Relaxed structures from a DFT study of Ba on C's site in SiC (F-43m)

They can include metastable forms and reference structures, such as a clean host or a free molecule. Learned potentials proposed many of the starting structures, and made any amorphous part.

A periodic cell (BaC71Si72, charge +4), relaxed in r2SCAN:
144
Lattice="-8.7134 -6.535 6.535 -8.7134 -6.535 -6.535 8.7134 -6.535 6.535" pbc="T T T"
Si -6.043 -7.034 -3.866
C -7.639 -7.648 -3.244
C -5.426 -5.438 -3.246
Si -10.871 -8.705 -2.188
Si -6.524 -8.783 -2.108
Si -4.291 -6.558 -2.112
Si -8.707 -6.534 -2.138
C -9.804 -11.985 -1.083
C -5.441 -11.984 -1.082
C -11.96 -9.797 -1.094
C -7.637 -9.829 -1.066
C -3.261 -9.808 -1.085
C -9.797 -7.623 -1.086
C -5.442 -7.634 -1.068
C -3.249 -5.439 -1.069
Si -13.034 -13.069 0.007
Si -8.714 -13.062 0.013
Si -10.878 -10.893 0.001
Si -6.53 -10.906 0.014
Si -2.211 -10.9 0.006
Si -8.716 -8.72 0.009
Si -4.354 -8.728 0.012
Si 0.005 -8.679 0.006
Si -6.537 -6.544 0.018
Si -2.163 -6.533 0.009
Si -4.37 -4.369 0.006
Si -2.238 -2.245 -0.015
C -11.972 -11.985 1.092
C -7.623 -11.984 1.091
C -3.272 -11.984 1.091
Ba 1.103 -11.999 1.103
C -9.802 -9.808 1.091
C -5.442 -9.808 1.093
C -1.107 -9.787 1.074
C -7.624 -7.635 1.092
C -3.283 -7.607 1.083
C 1.09 -7.62 1.092
C -5.454 -5.448 1.092
C -1.08 -5.449 1.091
C -3.284 -3.292 1.099
C 1.092 -3.281 1.093
C -1.105 -1.111 1.108
Si -10.875 -13.076 2.183
Si -6.531 -13.063 2.17
Si -2.21 -13.068 2.175
Si -13.034 -10.9 2.176
Si -8.713 -10.905 2.171
Si -4.368 -10.893 2.182
Si -10.892 -8.728 2.171
Si -6.529 -8.72 2.174
Si -2.24 -8.654 2.198
Si 2.177 -8.679 2.176
Si -8.709 -6.543 2.169
Si -4.37 -6.529 2.177
Si 0.004 -6.524 2.185
Si -2.164 -4.366 2.173
Si 2.178 -4.377 2.186
Si 0.005 -2.22 2.177
Si -0.479 -10.41 2.657
C -11.959 -14.171 3.276
C -3.261 -14.16 3.267
C -7.636 -14.141 3.25
C -9.803 -11.982 3.266
C -5.441 -11.986 3.265
C -1.103 -11.996 3.287
C -11.984 -9.808 3.267
C -7.608 -9.827 3.251
C -3.285 -9.797 3.278
C 1.106 -9.787 3.287
C -9.803 -7.636 3.252
C -5.448 -7.623 3.269
C -1.089 -7.614 3.274
C 3.266 -7.626 3.266
C -3.251 -5.459 3.252
C 1.09 -5.45 3.276
C -1.084 -3.273 3.266
C 3.271 -3.287 3.273
Si -6.522 -15.186 4.292
Si -4.353 -13.064 4.347
Si -10.892 -10.904 4.348
Si -8.722 -8.782 4.294
Si 4.339 -8.729 4.347
Si -6.538 -6.533 4.322
Si -4.292 -4.34 4.297
Si -10.871 -15.263 4.37
Si -8.717 -13.063 4.356
Si -6.528 -10.906 4.356
Si -2.238 -10.875 4.422
Si 2.176 -10.9 4.395
Si -4.373 -8.705 4.371
Si -0.009 -8.652 4.426
Si -2.179 -6.528 4.371
Si 2.185 -6.528 4.361
Si -0.004 -4.37 4.362
Si 4.36 -4.37 4.371
C -7.638 -16.321 5.429
C -5.442 -14.149 5.444
C -7.622 -11.985 5.441
C -9.802 -9.821 5.445
C 3.264 -9.81 5.449
C -7.607 -7.646 5.43
C 5.428 -7.637 5.441
C -5.429 -5.46 5.431
C -9.797 -14.161 5.452
C -3.281 -11.995 5.464
C 1.092 -11.984 5.457
C -5.447 -9.808 5.451
C -1.09 -9.799 5.466
C -3.27 -7.626 5.45
C 1.104 -7.605 5.467
Si -6.055 -16.945 6.058
Si -9.192 -7.022 6.058
Si -4.291 -15.188 6.52
Si -6.537 -13.06 6.532
Si -2.162 -13.064 6.541
Si -8.708 -10.91 6.533
Si -4.367 -10.902 6.544
Si -6.536 -8.755 6.541
Si -2.177 -8.706 6.547
Si 2.184 -8.713 6.544
Si 4.346 -6.541 6.536
Si 0.004 -10.891 6.55
C -5.425 -16.322 7.642
C -3.248 -14.141 7.636
C -5.452 -11.986 7.625
C -1.078 -11.985 7.627
C -3.247 -9.828 7.617
C 1.09 -9.799 7.626
C -5.424 -7.649 7.609
C -1.088 -7.626 7.626
C 3.271 -7.625 7.626
Si -4.368 -13.067 8.71
Si -2.161 -10.905 8.712
Si 2.176 -10.889 8.702
Si -4.291 -8.783 8.732
Si -0.003 -8.713 8.709
Si 4.361 -8.705 8.706
C -3.281 -11.974 9.789
C 1.092 -11.984 9.797
C -1.083 -9.811 9.804
C 3.273 -9.798 9.788
Si -2.238 -13.094 10.831
Si 0.007 -10.9 10.857
C -1.104 -11.972 11.965

A periodic cell (BaC71Si72, charge +1, atomic moments summing to 0.5 μB), relaxed in r2SCAN:
144
Lattice="-8.7134 -6.535 6.535 -8.7134 -6.535 -6.535 8.7134 -6.535 6.535" pbc="T T T"
C -9.822 -7.649 -5.406
Si -6.035 -7.036 -3.852
C -7.647 -7.652 -3.237
C -5.422 -5.423 -3.239
Si -10.871 -8.71 -2.183
Si -6.515 -8.768 -2.123
Si -4.31 -6.565 -2.127
Si -8.709 -6.537 -2.145
C -9.803 -11.987 -1.082
C -5.444 -11.98 -1.081
C -11.943 -9.798 -1.092
C -7.632 -9.825 -1.068
C -3.267 -9.803 -1.085
C -9.796 -7.624 -1.083
C -5.442 -7.635 -1.056
C -3.259 -5.449 -1.069
Si -8.712 -13.064 0.012
Si -10.876 -10.893 0.001
Si -6.532 -10.903 0.013
Si -2.2 -10.894 0
Si -8.716 -8.722 0.011
Si -4.355 -8.723 0.017
Si 0.002 -8.689 0.004
Si -6.533 -6.545 0.019
Si -2.168 -6.533 0.011
Si -4.364 -4.366 0.009
Si -2.205 -2.213 -0.037
C -9.802 -14.159 1.091
C -5.443 -14.156 1.095
C -11.977 -11.985 1.092
C -7.623 -11.983 1.093
C -3.267 -11.984 1.09
Ba 1.076 -11.993 1.058
C -9.803 -9.813 1.093
C -5.443 -9.81 1.094
C -1.114 -9.777 1.07
C -7.621 -7.636 1.091
C -3.278 -7.609 1.091
C 1.09 -7.621 1.092
C -5.454 -5.449 1.093
C -1.079 -5.45 1.094
C -3.272 -3.284 1.086
C 1.091 -3.276 1.091
Si -10.876 -13.075 2.183
Si -6.532 -13.064 2.175
Si -2.2 -13.076 2.18
Si -13.043 -10.894 2.181
Si -8.712 -10.901 2.177
Si -4.366 -10.894 2.182
Si -10.892 -8.721 2.164
Si -6.534 -8.722 2.179
Si -2.223 -8.667 2.205
Si 2.181 -8.688 2.177
Si -8.713 -6.548 2.166
Si -4.366 -6.528 2.178
Si 0.002 -6.524 2.188
Si -2.17 -4.36 2.171
Si 2.179 -4.373 2.186
Si -0.002 -2.208 2.179
Si -0.489 -10.398 2.678
C -9.804 -7.637 3.221
C -11.947 -14.17 3.277
C -3.265 -14.163 3.271
C -7.63 -14.144 3.254
C -9.804 -11.985 3.264
C -5.441 -11.983 3.265
C -1.107 -12.009 3.295
C -11.981 -9.806 3.271
C -7.62 -9.82 3.259
C -3.296 -9.798 3.278
C 1.12 -9.78 3.297
C -5.447 -7.625 3.265
C -1.089 -7.599 3.279
C 3.264 -7.624 3.264
C -3.256 -5.449 3.255
C 1.092 -5.449 3.277
C -1.083 -3.275 3.268
C 3.272 -3.301 3.278
Si -6.512 -15.205 4.313
Si -8.744 -8.748 4.327
Si -6.535 -6.54 4.332
Si -4.314 -4.33 4.317
Si -10.872 -15.261 4.367
Si -8.713 -13.064 4.355
Si -4.352 -13.058 4.351
Si -10.893 -10.913 4.354
Si -6.533 -10.899 4.354
Si -2.218 -10.87 4.406
Si 2.178 -10.897 4.39
Si -4.374 -8.708 4.366
Si -0.014 -8.667 4.411
Si 4.336 -8.723 4.354
Si -2.181 -6.524 4.366
Si 2.186 -6.532 4.364
Si -0.003 -4.368 4.364
Si 4.366 -4.377 4.366
C -9.819 -18.48 5.427
C -7.65 -16.312 5.422
C -5.44 -14.128 5.44
C -7.619 -11.985 5.444
C -9.804 -9.854 5.44
C -7.581 -7.649 5.427
C -3.267 -7.628 5.45
C 5.396 -7.637 5.441
C -5.421 -5.476 5.424
C -9.798 -14.158 5.452
C -3.274 -11.986 5.464
C 1.091 -11.984 5.457
C -5.444 -9.811 5.451
C -1.088 -9.798 5.478
C 3.263 -9.812 5.452
C 1.1 -7.608 5.468
Si -6.031 -16.924 6.036
Si -9.235 -7.064 6.011
Si -4.313 -15.205 6.511
Si -6.531 -13.059 6.531
Si -2.165 -13.065 6.543
Si -8.712 -10.912 6.529
Si -4.362 -10.9 6.545
Si -6.532 -8.744 6.536
Si 2.186 -8.712 6.545
Si -4.33 -6.536 6.538
Si 4.343 -6.543 6.534
Si 0.002 -10.888 6.553
Si -2.177 -8.711 6.551
C -3.257 -14.144 7.626
C -5.45 -11.984 7.628
C -1.077 -11.983 7.626
C -3.252 -9.824 7.625
C 1.091 -9.798 7.627
C -5.415 -7.655 7.607
C -5.418 -16.315 7.656
Si -4.36 -13.07 8.711
Si -2.166 -10.907 8.716
Si 2.179 -10.888 8.703
Si -4.307 -8.768 8.741
Si -0.001 -8.712 8.711
Si 4.364 -8.713 8.698
C -3.27 -11.988 9.796
C 1.09 -11.984 9.799
C -1.084 -9.807 9.8
C 3.273 -9.798 9.771
Si -2.203 -13.117 10.865
Si 0.001 -10.893 10.868

A periodic cell (BaC71Si72, charge +3, atomic moments summing to 0.4 μB), relaxed in r2SCAN:
144
Lattice="-8.7134 -6.535 6.535 -8.7134 -6.535 -6.535 8.7134 -6.535 6.535" pbc="T T T"
Si -6.045 -7.025 -3.871
C -7.639 -7.649 -3.242
C -5.423 -5.433 -3.245
Si -10.872 -8.703 -2.187
Si -6.524 -8.777 -2.112
Si -4.295 -6.559 -2.116
Si -8.709 -6.532 -2.14
C -9.804 -11.982 -1.082
C -5.442 -11.981 -1.082
C -11.96 -9.795 -1.093
C -7.636 -9.826 -1.067
C -3.264 -9.803 -1.086
C -9.797 -7.623 -1.083
C -5.443 -7.632 -1.067
C -3.252 -5.44 -1.069
Si -13.035 -13.067 0.008
Si -8.713 -13.061 0.011
Si -10.876 -10.891 0.002
Si -6.531 -10.903 0.013
Si -2.204 -10.894 0.004
Si -8.716 -8.718 0.01
Si -4.354 -8.723 0.014
Si 0.001 -8.679 0.009
Si -6.536 -6.541 0.016
Si -2.167 -6.533 0.012
Si -4.369 -4.365 0.006
Si -2.228 -2.234 -0.018
C -9.803 -14.157 1.091
C -5.443 -14.158 1.092
C -11.972 -11.983 1.092
C -7.623 -11.982 1.092
C -3.268 -11.982 1.092
Ba 1.064 -12.001 1.11
C -9.803 -9.807 1.091
C -5.442 -9.807 1.092
C -1.11 -9.778 1.068
C -7.621 -7.633 1.091
C -3.283 -7.606 1.088
C 1.09 -7.618 1.093
C -5.455 -5.446 1.092
C -1.081 -5.447 1.091
C -3.283 -3.289 1.096
C 1.091 -3.277 1.091
C -1.109 -1.116 1.113
Si -10.874 -13.073 2.183
Si -6.532 -13.06 2.17
Si -2.204 -13.07 2.178
Si -13.035 -10.898 2.177
Si -8.713 -10.902 2.172
Si -4.367 -10.891 2.183
Si -10.89 -8.722 2.171
Si -6.53 -8.719 2.175
Si -2.229 -8.661 2.203
Si 2.177 -8.681 2.179
Si -8.711 -6.544 2.166
Si -4.37 -6.529 2.175
Si 0.001 -6.52 2.188
Si -2.166 -4.362 2.172
Si 2.178 -4.373 2.185
Si 0.003 -2.214 2.176
Si -0.5 -10.385 2.687
C -7.638 -14.139 3.25
C -9.803 -7.632 3.242
C -11.956 -14.169 3.276
C -3.263 -14.16 3.269
C -9.804 -11.98 3.266
C -5.442 -11.984 3.266
C -1.106 -12.007 3.294
C -11.983 -9.805 3.268
C -7.613 -9.822 3.253
C -3.295 -9.796 3.278
C 1.12 -9.785 3.288
C -5.448 -7.62 3.269
C -1.09 -7.598 3.277
C 3.266 -7.623 3.266
C -3.253 -5.455 3.253
C 1.091 -5.446 3.276
C -1.085 -3.272 3.268
C 3.27 -3.287 3.275
Si -6.525 -15.184 4.293
Si -4.351 -13.059 4.349
Si -8.729 -8.767 4.306
Si -6.538 -6.534 4.325
Si -4.293 -4.336 4.298
Si -10.872 -15.26 4.369
Si -8.718 -13.061 4.356
Si -10.892 -10.904 4.35
Si -6.53 -10.901 4.355
Si -2.225 -10.87 4.411
Si 2.176 -10.895 4.391
Si -4.374 -8.706 4.368
Si -0.017 -8.663 4.413
Si 4.339 -8.724 4.35
Si -2.177 -6.526 4.37
Si 2.183 -6.528 4.363
Si -0.004 -4.368 4.362
Si 4.362 -4.37 4.369
C -9.818 -18.493 5.424
C -7.636 -16.317 5.426
C -5.442 -14.148 5.443
C -7.622 -11.984 5.442
C -9.803 -9.831 5.443
C -7.593 -7.643 5.429
C 5.419 -7.635 5.441
C -5.426 -5.457 5.43
C -9.797 -14.159 5.451
C -3.28 -11.989 5.464
C 1.092 -11.981 5.456
C -5.447 -9.807 5.452
C -1.09 -9.798 5.477
C 3.264 -9.808 5.45
C -3.27 -7.624 5.45
C 1.099 -7.606 5.466
Si -9.21 -7.042 6.031
Si -6.064 -16.956 6.071
Si -4.292 -15.185 6.52
Si -6.538 -13.059 6.534
Si -2.164 -13.06 6.54
Si -8.71 -10.908 6.531
Si -4.367 -10.899 6.543
Si -6.535 -8.748 6.539
Si -2.177 -8.707 6.549
Si 2.182 -8.71 6.543
Si 4.347 -6.539 6.535
Si 0.002 -10.886 6.552
C -5.42 -16.317 7.639
C -3.251 -14.139 7.635
C -5.453 -11.983 7.625
C -1.078 -11.983 7.627
C -3.251 -9.825 7.62
C 1.092 -9.796 7.628
C -5.419 -7.648 7.608
Si -4.368 -13.064 8.711
Si -2.164 -10.903 8.712
Si 2.176 -10.887 8.703
Si -4.295 -8.777 8.734
Si -0.005 -8.711 8.707
Si 4.361 -8.705 8.705
C -3.279 -11.976 9.789
C 1.091 -11.983 9.797
C -1.083 -9.807 9.802
C 3.271 -9.796 9.79
Si -2.226 -13.094 10.842
Si 0.004 -10.899 10.858

A periodic cell (BaC35Si36, charge +4), relaxed in HSE06:
72
Lattice="0 -4.3567 8.7134 8.7134 0 4.3567 -4.3567 8.7134 0" pbc="T T T"
Ba 1.143 1.042 1.13
C -1.118 3.294 1.061
Si -2.252 4.407 2.18
Si 0.054 6.472 2.174
Si -0.469 2.672 2.631
Si 2.696 -0.522 2.699
C 1.07 -1.11 3.294
C -1.099 1.098 3.285
C 3.296 1.103 3.285
C 1.108 3.284 3.28
C -1.092 5.429 3.27
C 3.261 5.423 3.256
C 1.102 7.616 3.266
Si 4.346 4.338 4.346
Si 2.141 6.471 4.343
Si 0.002 0.012 4.383
Si 4.421 0.004 4.411
Si 2.185 2.189 4.374
Si 6.503 2.185 4.353
Si -0.009 4.387 4.419
Si -2.185 6.481 4.42
C 1.074 1.122 5.431
C 3.268 3.268 5.443
C 5.415 5.458 5.429
C 3.271 -1.09 5.459
C 5.462 1.111 5.468
C -1.099 3.273 5.471
C -3.288 5.423 5.463
C 1.105 5.43 5.462
C 3.251 7.616 5.463
Si -0.007 -2.176 6.505
Si 6.528 0.024 6.537
Si 2.178 0.073 6.48
Si 4.352 2.198 6.535
Si -2.198 4.357 6.529
Si 4.35 6.515 6.541
Si 0.065 6.551 6.504
Si -0.009 2.19 6.553
Si 2.195 4.338 6.553
C 1.063 -1.064 7.588
C 5.472 -1.077 7.618
C -1.095 1.091 7.625
C 3.273 1.097 7.617
C -3.275 3.247 7.615
C 1.086 3.267 7.624
C 5.432 3.273 7.629
C -1.08 5.431 7.608
C 3.267 5.447 7.623
Si 2.634 -1.702 8.219
Si 6.553 -2.168 8.7
Si -0.003 0.028 8.704
Si 4.415 0.05 8.69
Si -2.189 2.151 8.714
Si 2.175 2.182 8.694
Si 0.019 4.353 8.703
Si 4.338 4.356 8.708
Si 6.485 2.207 8.77
C 5.434 -3.253 9.769
C 3.29 -1.081 9.793
C 7.625 -1.084 9.798
C 1.107 1.069 9.782
C 5.46 1.076 9.816
C -1.073 3.244 9.785
C 3.259 3.258 9.791
Si 4.334 2.121 10.84
Si 2.122 4.353 10.818
Si 4.386 -2.18 10.881
Si 2.179 0.007 10.871
Si 6.549 -0.015 10.906
C 7.59 -3.248 11.954
C 5.442 -1.092 11.974
Si 3.869 3.903 12.602

A periodic cell (BaC35Si36, charge +3, net moment 1 μB), relaxed in HSE06:
72
Lattice="0 -4.3567 8.7134 8.7134 0 4.3567 -4.3567 8.7134 0" pbc="T T T"
Ba 1.115 1.039 1.13
C -1.124 3.304 1.061
Si -2.249 4.407 2.178
Si 0.054 6.477 2.175
Si 2.695 -0.526 2.699
Si -0.487 2.683 2.651
C 1.064 -1.107 3.301
C -1.105 1.091 3.294
C 3.291 1.102 3.284
C 1.114 3.274 3.274
C -1.096 5.437 3.268
C 3.261 5.409 3.255
C 1.09 7.616 3.265
Si 4.346 4.34 4.345
Si 2.158 6.487 4.337
Si -0.002 0.012 4.383
Si 4.416 -0.003 4.405
Si 2.184 2.188 4.37
Si 6.511 2.188 4.351
Si -0.012 4.382 4.411
Si -2.187 6.488 4.417
C 1.074 1.122 5.432
C 3.267 3.265 5.442
C 5.415 5.464 5.43
C 3.269 -1.091 5.463
C 5.463 1.108 5.465
C -1.096 3.274 5.472
C -3.285 5.423 5.463
C 1.103 5.431 5.452
C 3.243 7.607 5.474
Si -0.008 -2.176 6.508
Si 6.532 0.018 6.538
Si 2.178 0.069 6.482
Si 4.354 2.196 6.534
Si 2.191 4.343 6.546
Si -2.193 4.353 6.532
Si 0.069 6.547 6.499
Si 4.345 6.522 6.54
Si -0.011 2.192 6.552
C 1.066 -1.062 7.588
C 5.47 -1.076 7.62
C -1.092 1.089 7.625
C 3.273 1.096 7.615
C -3.249 3.25 7.614
C 1.086 3.267 7.621
C 5.429 3.273 7.626
C -1.071 5.431 7.604
C 3.265 5.448 7.622
Si 2.638 -1.707 8.217
Si 6.55 -2.17 8.705
Si -0.002 0.026 8.707
Si 4.418 0.053 8.694
Si -2.184 2.158 8.713
Si 2.179 2.184 8.693
Si 0.023 4.354 8.708
Si 4.336 4.354 8.706
Si 6.487 2.208 8.768
C 5.438 -3.259 9.775
C 3.294 -1.082 9.79
C 7.624 -1.083 9.8
C 1.111 1.068 9.784
C 5.454 1.084 9.822
C -1.063 3.239 9.784
C 3.26 3.26 9.776
Si 2.144 4.346 10.839
Si 4.387 -2.185 10.88
Si 2.183 -0.001 10.873
Si 6.545 -0.011 10.905
Si 4.326 2.145 10.861
C 7.596 -3.232 11.954
C 5.442 -1.093 11.975
Si 3.853 3.875 12.573

A periodic cell (BaC35Si36, charge +2, net moment 2 μB), relaxed in HSE06:
72
Lattice="0 -4.3567 8.7134 8.7134 0 4.3567 -4.3567 8.7134 0" pbc="T T T"
Ba 1.131 1.078 1.124
C -1.123 3.303 1.053
Si -2.234 4.395 2.187
Si 0.052 6.476 2.175
Si 2.696 -0.523 2.696
Si -0.502 2.689 2.663
C 1.069 -1.112 3.3
C -1.1 1.077 3.293
C 3.297 1.104 3.286
C 1.116 3.28 3.278
C -1.096 5.449 3.268
C 3.262 5.41 3.256
C 1.09 7.618 3.262
Si 4.347 4.342 4.346
Si 2.157 6.488 4.339
Si 0.003 0.011 4.382
Si 4.416 -0.001 4.404
Si 2.182 2.188 4.37
Si 6.513 2.191 4.352
Si -0.016 4.375 4.401
Si -2.183 6.488 4.417
C 3.271 -1.086 5.444
C 1.082 1.117 5.434
C 3.267 3.269 5.441
C 5.418 5.46 5.436
C 5.465 1.109 5.468
C -1.099 3.269 5.477
C -3.285 5.422 5.467
C 1.096 5.438 5.452
C 3.245 7.607 5.478
Si -0.009 -2.173 6.515
Si 6.537 0.013 6.543
Si 2.189 0.051 6.498
Si -0.008 2.188 6.549
Si 4.351 2.202 6.537
Si -2.19 4.347 6.537
Si 2.185 4.35 6.542
Si 4.348 6.521 6.54
Si 0.05 6.554 6.514
C 1.054 -1.061 7.587
C 5.48 -1.08 7.619
C -1.095 1.09 7.623
C 3.272 1.113 7.614
C -3.255 3.242 7.614
C 1.087 3.266 7.621
C 5.42 3.277 7.629
C -1.071 5.411 7.603
C 3.266 5.448 7.623
Si 2.665 -1.686 8.192
Si 6.549 -2.169 8.703
Si -0.006 0.019 8.701
Si 4.397 0.036 8.686
Si -2.188 2.155 8.715
Si 2.18 2.184 8.692
Si 0.017 4.351 8.704
Si 4.335 4.354 8.707
Si 6.495 2.209 8.757
C 5.436 -3.261 9.775
C 3.291 -1.086 9.807
C 7.623 -1.084 9.8
C 1.111 1.064 9.783
C 5.451 1.084 9.809
C -1.063 3.235 9.783
C 3.257 3.261 9.779
Si 2.143 4.345 10.841
Si 4.383 -2.181 10.88
Si 2.185 -0.008 10.877
Si 6.539 -0.005 10.897
Si 4.33 2.14 10.857
C 7.59 -3.233 11.954
C 5.442 -1.091 11.975
Si 3.854 3.878 12.584

A periodic cell (BaC35Si36, charge +1, net moment 1 μB), relaxed in HSE06:
72
Lattice="0 -4.3567 8.7134 8.7134 0 4.3567 -4.3567 8.7134 0" pbc="T T T"
Ba 1.105 1.077 1.109
C -1.128 3.309 1.057
Si -2.234 4.395 2.188
Si 0.047 6.48 2.178
Si 2.705 -0.526 2.704
Si -0.508 2.686 2.667
C 1.064 -1.106 3.305
C -1.105 1.073 3.3
C 3.291 1.113 3.285
C 1.113 3.273 3.275
C -1.099 5.446 3.269
C 3.26 5.389 3.256
C 1.074 7.615 3.259
Si 4.346 4.342 4.344
Si 2.178 6.508 4.322
Si -0.001 0.009 4.383
Si 4.406 -0.008 4.394
Si 2.18 2.188 4.367
Si 6.519 2.191 4.35
Si -0.015 4.377 4.399
Si -2.181 6.497 4.412
C 1.083 1.115 5.435
C 3.267 3.268 5.442
C 1.101 5.443 5.443
C 5.418 5.464 5.437
C 3.269 -1.088 5.45
C 5.464 1.105 5.465
C -1.096 3.27 5.473
C -3.283 5.422 5.465
C 3.243 7.605 5.488
Si -0.011 -2.172 6.517
Si 2.191 0.044 6.501
Si 6.538 0.007 6.542
Si -0.01 2.189 6.546
Si 4.352 2.199 6.536
Si -2.186 4.345 6.537
Si 2.183 4.356 6.537
Si 4.344 6.529 6.542
Si 0.053 6.551 6.513
C 1.056 -1.061 7.588
C 5.477 -1.079 7.622
C -1.091 1.088 7.624
C 3.273 1.11 7.613
C -3.23 3.248 7.615
C 1.085 3.266 7.617
C 5.419 3.276 7.626
C -1.065 5.41 7.602
C 3.265 5.451 7.624
Si 2.665 -1.689 8.194
Si 6.546 -2.171 8.709
Si -0.004 0.016 8.704
Si 4.399 0.04 8.694
Si -2.182 2.161 8.712
Si 2.182 2.186 8.687
Si 0.021 4.352 8.71
Si 4.333 4.353 8.704
Si 6.493 2.209 8.758
C 5.442 -3.268 9.784
C 3.296 -1.085 9.806
C 7.622 -1.083 9.802
C 1.114 1.063 9.785
C 5.444 1.095 9.819
C -1.057 3.231 9.782
C 3.256 3.261 9.756
Si 4.385 -2.183 10.88
Si 2.187 -0.015 10.876
Si 6.535 -0.001 10.896
Si 4.309 2.17 10.883
Si 2.17 4.323 10.866
C 7.597 -3.218 11.957
C 5.444 -1.09 11.976
Si 3.84 3.855 12.556

A periodic cell (BaC35Si36), relaxed in HSE06:
72
Lattice="0 -4.3567 8.7134 8.7134 0 4.3567 -4.3567 8.7134 0" pbc="T T T"
C -1.129 3.311 1.046
Ba 1.126 1.118 1.133
Si -2.215 4.379 2.202
Si 0.05 6.475 2.172
Si 2.712 -0.534 2.704
Si -0.524 2.7 2.68
C 1.073 -1.111 3.305
C -1.094 1.063 3.297
C 3.296 1.105 3.285
C 1.119 3.274 3.278
C 3.26 5.394 3.255
C -1.102 5.467 3.269
C 1.074 7.615 3.255
Si 6.521 2.198 4.349
Si 4.348 4.347 4.344
Si 2.172 6.504 4.33
Si 0.007 0.011 4.384
Si 4.413 -0.004 4.394
Si 2.179 2.183 4.368
Si -0.028 4.365 4.387
Si -2.182 6.495 4.417
C 3.271 -1.08 5.422
C 1.094 1.107 5.443
C 3.265 3.273 5.437
C 1.086 5.449 5.445
C 5.421 5.46 5.443
C 5.468 1.11 5.467
C -1.101 3.267 5.483
C -3.284 5.421 5.471
C 3.244 7.601 5.488
Si -0.013 -2.168 6.524
Si 4.383 -2.145 6.533
Si 2.215 0.018 6.527
Si 6.549 0.005 6.546
Si -0.007 2.185 6.544
Si 4.348 2.211 6.538
Si -2.185 4.339 6.545
Si 2.174 4.363 6.53
Si 4.348 6.528 6.541
C 1.041 -1.065 7.591
C 5.495 -1.081 7.616
C -1.096 1.089 7.62
C 3.273 1.134 7.609
C -3.24 3.238 7.614
C 1.085 3.267 7.618
C 5.406 3.284 7.63
C -1.072 5.393 7.609
C 3.265 5.452 7.623
Si 2.685 -1.671 8.176
Si 6.547 -2.168 8.704
Si -0.01 0.01 8.696
Si 4.372 0.014 8.669
Si -2.185 2.157 8.713
Si 2.183 2.188 8.684
Si 6.503 2.216 8.743
Si 0.017 4.35 8.707
Si 4.329 4.353 8.705
C 5.441 -3.269 9.783
C 3.291 -1.092 9.824
C 7.623 -1.084 9.8
C 1.115 1.057 9.782
C 5.439 1.092 9.799
C -1.054 3.223 9.782
C 3.254 3.261 9.761
Si 4.381 -2.181 10.879
Si 2.19 -0.023 10.881
Si 6.528 0.005 10.884
Si 4.316 2.161 10.872
Si 2.17 4.323 10.868
C 7.591 -3.22 11.955
C 5.443 -1.088 11.974
Si 3.842 3.859 12.565

A periodic cell (BaC35Si36, charge -2), relaxed in HSE06:
72
Lattice="0 -4.3567 8.7134 8.7134 0 4.3567 -4.3567 8.7134 0" pbc="T T T"
C -1.172 3.343 1.082
Si 2.166 4.323 2.185
Si -2.209 4.377 2.196
Si 0.008 6.492 2.219
Si -0.157 2.363 2.323
Si 2.696 -0.521 2.732
C 1.036 -1.116 3.312
C -1.131 1.116 3.336
C 3.301 1.133 3.306
C 1.087 3.325 3.337
C -1.087 5.389 3.291
C 3.25 5.389 3.262
C 1.082 7.61 3.272
Si 2.177 6.516 4.335
Si -0.013 0.022 4.366
Si 4.391 -0.015 4.386
Si 2.173 2.203 4.358
Si 6.531 2.201 4.365
Si -0.002 4.365 4.406
Si 4.344 4.356 4.353
Si -2.139 6.527 4.373
C 1.097 1.108 5.434
C 3.285 -1.08 5.453
C 5.473 1.102 5.472
C -1.095 3.26 5.46
C 3.271 3.28 5.45
C -3.269 5.438 5.465
C 1.093 5.465 5.463
C 5.416 5.473 5.455
C 3.244 7.616 5.485
Si -0.007 -2.17 6.529
Si 4.401 -2.128 6.537
Si 2.215 0.029 6.523
Si -0.007 2.176 6.53
Si 4.366 2.208 6.537
Si -2.181 4.341 6.511
Si 2.176 4.368 6.531
Si 4.334 6.545 6.547
Si 6.569 0.029 6.558
C 1.044 -1.055 7.594
C 5.509 -1.071 7.628
C -1.088 1.08 7.617
C 3.274 1.146 7.611
C -3.249 3.202 7.572
C 1.081 3.261 7.605
C 5.437 3.283 7.634
C -1.047 5.423 7.575
C 3.261 5.448 7.632
Si 2.691 -1.636 8.201
Si 6.547 -2.165 8.717
Si -0.012 -0.005 8.721
Si 4.368 0.012 8.675
Si -2.182 2.143 8.704
Si 2.166 2.181 8.693
Si 6.507 2.193 8.745
Si 0.024 4.343 8.7
Si 4.346 4.361 8.711
Ba 1.425 -3.624 9.478
C 3.242 3.266 9.74
C 5.425 -3.272 9.785
C 3.295 -1.074 9.849
C 7.621 -1.081 9.811
C 1.102 1.062 9.801
C 5.423 1.098 9.799
C -1.043 3.203 9.783
Si 4.368 -2.174 10.892
Si 6.519 0.007 10.884
Si 4.294 2.157 10.867
Si 2.156 4.313 10.863
C 7.576 -3.217 11.942
C 5.442 -1.083 11.983
Si 3.807 3.844 12.534
